Relaxed structures: Cs3Sb

A uniaxial stress strained Cs3Sb along [110]. Positive strain is tensile. The atoms and the rest of the lattice relaxed, so that the only stress is the imposed one.

Cs3Sb (Fm-3m), unstable to distortion according to a learned potential, relaxed in PBE (Quantum ESPRESSO):
{"group": "Fm-3m", "cell": {"a": 9.329}, "sites": [["Cs", "4b", 0, 0, 0.5], ["Cs", "8c", 0.25, 0.25, 0.25], ["Sb", "4a", 0, 0, 0]]}

Cs3Sb (Fm-3m), -1% uniaxial strain along [110], relaxed in PBE (Quantum ESPRESSO):
{"group": "Immm", "cell": {"a": 6.53, "b": 6.568, "c": 9.435}, "sites": [["Cs", "2c", 0, 0, 0.5], ["Cs", "4j", 0, 0.5, 0.2504], ["Sb", "2a", 0, 0, 0]]}

Cs3Sb (Fm-3m), -1% uniaxial strain along [110], relaxed in r2SCAN (VASP):
{"group": "Immm", "cell": {"a": 6.464, "b": 6.494, "c": 9.347}, "sites": [["Cs", "2c", 0, 0, 0.5], ["Cs", "4j", 0, 0.5, 0.2501], ["Sb", "2a", 0, 0, 0]]}

Cs3Sb (Fm-3m), -2% uniaxial strain along [110], relaxed in PBE (Quantum ESPRESSO):
{"group": "Immm", "cell": {"a": 6.464, "b": 6.539, "c": 9.544}, "sites": [["Cs", "2c", 0, 0, 0.5], ["Cs", "4j", 0, 0.5, 0.2507], ["Sb", "2a", 0, 0, 0]]}

Cs3Sb (Fm-3m), -2% uniaxial strain along [110], relaxed in r2SCAN (VASP):
{"group": "Immm", "cell": {"a": 6.398, "b": 6.459, "c": 9.465}, "sites": [["Cs", "2c", 0, 0, 0.5], ["Cs", "4j", 0, 0.5, 0.2502], ["Sb", "2a", 0, 0, 0]]}

Cs3Sb (Fm-3m), -3% uniaxial strain along [110], relaxed in PBE (Quantum ESPRESSO):
{"group": "Immm", "cell": {"a": 6.398, "b": 6.51, "c": 9.655}, "sites": [["Cs", "2c", 0, 0, 0.5], ["Cs", "4j", 0, 0.5, 0.2512], ["Sb", "2a", 0, 0, 0]]}

Cs3Sb (Fm-3m), -3% uniaxial strain along [110], other dimensions held, relaxed in PBE (Quantum ESPRESSO):
{"group": "Immm", "cell": {"a": 6.398, "b": 6.596, "c": 9.329}, "sites": [["Cs", "2c", 0, 0, 0.5], ["Cs", "4j", 0, 0.5, 0.2515], ["Sb", "2a", 0, 0, 0]]}

Cs3Sb (Fm-3m), -3% uniaxial strain along [110], other dimensions held, relaxed in r2SCAN (VASP):
{"group": "Immm", "cell": {"a": 6.333, "b": 6.529, "c": 9.233}, "sites": [["Cs", "2c", 0, 0, 0.5], ["Cs", "4j", 0, 0.5, 0.2506], ["Sb", "2a", 0, 0, 0]]}
